NiMoAs2 (P63/mmc)

This crystal was built from CoMoAs2 (P63/mmc) by replacing Co by Ni.

We optimised the atoms and lattice with plane-wave r2SCAN in VASP, keeping the symmetry. We then ran LDA (GPAW) on the result. For comparison we relaxed it with the machine-learned potential MACE-MPA-0 and optPBE-vdW (VASP).

Computing times, on virtual CPUs of a shared Intel Xeon server
Method | k-points | One run
r2SCAN (VASP) | 12×12×3 | not given
r2SCAN (GPAW) | 12×12×3 | 1.9 min on 8 CPUs
LDA (GPAW) | 12×12×3 | 2.5 min on 2 CPUs
optPBE-vdW (VASP) | 12×12×3 | not given
rSCAN (VASP) | 12×12×3 | not given
MACE-MPA-0 | n/a | under 1 s on 1 CPU
PBEsol+DMFT (w2dynamics) | 12×12×4 | not given
One run is the wall time to compute the 8-atom cell from scratch, at fixed geometry with those k-points, plus any analysis of its bands, orbitals and charges, which differs between methods. DMFT's k-points and times are for primitive cells, which can have fewer atoms, and one run covers its bands and all the iterations of its loop.

The properties listed below are for a state with no moment on Ni. optPBE-vdW is a nonlocal van der Waals functional whose exchange was fitted to molecular dimers. The density of states is a broadened average over interpolated bands, and can be 20% or more from the value at the Fermi level itself.

The crystal is hexagonal (P63/mmc). Its primitive cell in POSCAR format:
NiMoAs2
1.0
3.4849 0 0
-1.7424 3.018 0
0 0 11.5444
Ni As Mo
2 4 2
Direct
0 0 0
0 0 0.5
0.3333 0.6667 0.1128
0.6667 0.3333 0.8872
0.6667 0.3333 0.6128
0.3333 0.6667 0.3872
0 0 0.25
0 0 0.75

Formation energy (eV/atom): r2SCAN gives −0.330, MACE-MPA-0 gives −0.281, optPBE-vdW gives −0.233
Volume per atom (Å³): r2SCAN gives 15.18, MACE-MPA-0 gives 15.49, optPBE-vdW gives 15.79
Bulk modulus (GPa): MACE-MPA-0 gives 170
Density of states within 0.4 eV of E_F (states/eV per atom): r2SCAN gives 0.39, LDA gives 0.44, optPBE-vdW gives 0.48

It has no band gap in r2SCAN, and the states at the Fermi level are mainly Mo d and Ni d. Dynamical mean-field theory (PBEsol+DMFT in w2dynamics; U = 3.2 eV and J = 0.53 eV on Mo d; U = 8.5 eV and J = 0.93 eV on Ni d; a static U of 2 eV on As p) describes the paramagnet at 600 K. Such results depend on U and J, and some true Mott insulators stay metals. The paramagnet is a Fermi liquid. It has a mass enhancement of 1.2 and no large unscreened d moment.

At 0 K, MACE-MPA-0 finds no imaginary vibration in a supercell of 32 atoms.